Relaxed structures: UIrSn

Films of UIrSn with (10-10) faces were cut to different thicknesses. Each has the bulk's composition, and bare surfaces. Indices refer to the conventional cell of the ordered crystal (P-62m). The in-plane lattice was held at the bulk's, and all atoms relaxed.

The (10-10) surface of UIrSn (P-62m), 6.3 Å film, spin-polarized, relaxed in PBEsol:
9
Lattice="7.2587 0 0 0 4.0244 0 0 0 18.2272" pbc="T T F"
U 5.367 2.012 6.721
Sn 2.71 0 7.177
Ir 7.192 0 7.295
Sn 5.233 0 9.114
U 0.681 2.012 9.114
Ir 3.471 2.012 9.114
Ir 7.192 0 10.932
Sn 2.71 0 11.05
U 5.367 2.012 11.506

The (10-10) surface of UIrSn (P-62m), 12.6 Å film, spin-polarized, relaxed in PBEsol:
18
Lattice="7.2587 0 0 0 4.0244 0 0 0 24.5132" pbc="T T F"
U 5.379 2.012 6.782
Sn 2.738 0 7.135
Ir 7.218 0 7.315
Ir 3.567 2.012 9.037
U 0.638 2.012 9.104
Sn 5.38 0 9.254
Sn 2.672 0 10.633
Ir 7.244 0 11.269
U 5.086 2.012 11.795
U 1.457 2.012 12.719
Ir 3.614 0 13.244
Sn 6.301 0 13.88
Sn 1.75 0 15.259
U 4.267 2.012 15.409
Ir 7.197 2.012 15.476
Ir 3.589 0 17.199
Sn 6.368 0 17.378
U 1.75 2.012 17.731

The (10-10) surface of UIrSn (P-62m), 18.9 Å film, spin-polarized, relaxed in PBEsol:
27
Lattice="7.2587 0 0 0 4.0244 0 0 0 30.7993" pbc="T T F"
U 5.39 2.012 6.78
Sn 2.75 0 7.138
Ir 7.23 0 7.314
Ir 3.574 2.012 9.044
U 0.649 2.012 9.11
Sn 5.387 0 9.247
Sn 2.686 0 10.652
Ir 0.004 0 11.251
U 5.084 2.012 11.774
U 1.49 2.012 12.764
Ir 3.604 0 13.289
Sn 6.318 0 13.821
Sn 1.825 0 15.4
U 4.22 2.012 15.4
Ir 7.25 2.012 15.4
Sn 6.318 0 16.978
Ir 3.604 0 17.51
U 1.49 2.012 18.036
U 5.084 2.012 19.025
Ir 0.004 0 19.548
Sn 2.686 0 20.147
Sn 5.387 0 21.552
U 0.649 2.012 21.689
Ir 3.574 2.012 21.755
Ir 7.23 0 23.485
Sn 2.75 0 23.661
U 5.39 2.012 24.02
